Relaxed structures: Au5Ag6Sn

One point defect at a time was put into Au5Ag6Sn: Au-on-Ag antisite (next to 4 Ag, 6 Au and 2 Sn); Au vacancy (site 2 of 3). The perfect cell has 36 atoms. Its lattice was held, and the atoms relaxed.

A neutral Au-on-Ag antisite (next to 4 Ag, 6 Au and 2 Sn) in Au5Ag6Sn (Immm), 36-atom cell, relaxed in r2SCAN:
{"group": "Imm2", "cell": {"a": 12.188, "b": 12.411, "c": 8.487}, "sites": [["Ag", "2b", 0, 0.5, 0.9098], ["Ag", "4c", 0.167, 0, 0.9244], ["Ag", "4c", 0.1675, 0, 0.408], ["Ag", "4d", 0, 0.167, 0.4131], ["Ag", "4d", 0, 0.1681, 0.9196], ["Ag", "8e", 0.1665, 0.3317, 0.9126], ["Ag", "8e", 0.1665, 0.3303, 0.4215], ["Au", "2a", 0, 0, 0.1657], ["Au", "2b", 0, 0.5, 0.4213], ["Au", "4c", 0.1661, 0.5, 0.6664], ["Au", "4d", 0, 0.3307, 0.1644], ["Au", "4d", 0, 0.3322, 0.6671], ["Au", "8e", 0.167, 0.1667, 0.1668], ["Au", "8e", 0.1675, 0.1659, 0.6671], ["Sn", "2a", 0, 0, 0.6662], ["Sn", "4c", 0.1646, 0.5, 0.1696]]}

A neutral Au-on-Ag antisite (next to 4 Ag, 6 Au and 2 Sn) in Au5Ag6Sn (Immm), 36-atom cell, relaxed in PBEsol:
{"group": "Imm2", "cell": {"a": 12.066, "b": 12.299, "c": 8.361}, "sites": [["Ag", "2b", 0, 0.5, 0.5772], ["Ag", "4c", 0.1669, 0, 0.5901], ["Ag", "4c", 0.1671, 0, 0.0758], ["Ag", "4d", 0, 0.1673, 0.0803], ["Ag", "4d", 0, 0.1683, 0.5861], ["Ag", "8e", 0.1665, 0.3318, 0.5799], ["Ag", "8e", 0.1667, 0.3307, 0.0873], ["Au", "2a", 0, 0, 0.8325], ["Au", "2b", 0, 0.5, 0.0879], ["Au", "4c", 0.1664, 0.5, 0.3333], ["Au", "4d", 0, 0.3311, 0.8319], ["Au", "4d", 0, 0.3327, 0.3335], ["Au", "8e", 0.1668, 0.1665, 0.8335], ["Au", "8e", 0.1672, 0.1666, 0.3337], ["Sn", "2a", 0, 0, 0.3331], ["Sn", "4c", 0.1655, 0.5, 0.835]]}

A neutral Au vacancy (site 2 of 3) in Au5Ag6Sn (Immm), 36-atom cell, relaxed in r2SCAN:
{"group": "Imm2", "cell": {"a": 8.487, "b": 12.188, "c": 12.411}, "sites": [["Ag", "4c", 0.2346, 0, 0.9973], ["Ag", "4c", 0.2455, 0.5, 0.8326], ["Ag", "4c", 0.2478, 0.5, 0.1672], ["Ag", "8e", 0.2383, 0.1624, 0.8308], ["Ag", "8e", 0.2415, 0.3314, 0.0001], ["Ag", "8e", 0.2456, 0.1671, 0.169], ["Au", "2a", 0, 0, 0.1669], ["Au", "2b", 0, 0.5, 0.3336], ["Au", "2b", 0, 0.5, 0.6679], ["Au", "2b", 0, 0.5, 0.999], ["Au", "4d", 0, 0.1653, 0.6669], ["Au", "4d", 0, 0.1658, 0.9998], ["Au", "4d", 0, 0.1665, 0.3351], ["Au", "4d", 0, 0.331, 0.8325], ["Au", "4d", 0, 0.3345, 0.17], ["Sn", "2a", 0, 0, 0.5025], ["Sn", "4d", 0, 0.3377, 0.4973]]}

A neutral Au vacancy (site 2 of 3) in Au5Ag6Sn (Immm), 36-atom cell, relaxed in PBEsol:
{"group": "Imm2", "cell": {"a": 8.361, "b": 12.066, "c": 12.299}, "sites": [["Ag", "4c", 0.237, 0, 0.0022], ["Ag", "4c", 0.2462, 0.5, 0.1674], ["Ag", "4c", 0.2482, 0.5, 0.8327], ["Ag", "8e", 0.2398, 0.1627, 0.169], ["Ag", "8e", 0.2424, 0.3315, 0], ["Ag", "8e", 0.2462, 0.1672, 0.8312], ["Au", "2a", 0, 0, 0.8334], ["Au", "2b", 0, 0.5, 0.0009], ["Au", "2b", 0, 0.5, 0.3316], ["Au", "2b", 0, 0.5, 0.6669], ["Au", "4d", 0, 0.165, 0.3325], ["Au", "4d", 0, 0.1655, 0.0004], ["Au", "4d", 0, 0.1666, 0.6656], ["Au", "4d", 0, 0.3312, 0.167], ["Au", "4d", 0, 0.3344, 0.8308], ["Sn", "2a", 0, 0, 0.4981], ["Sn", "4d", 0, 0.3367, 0.5021]]}
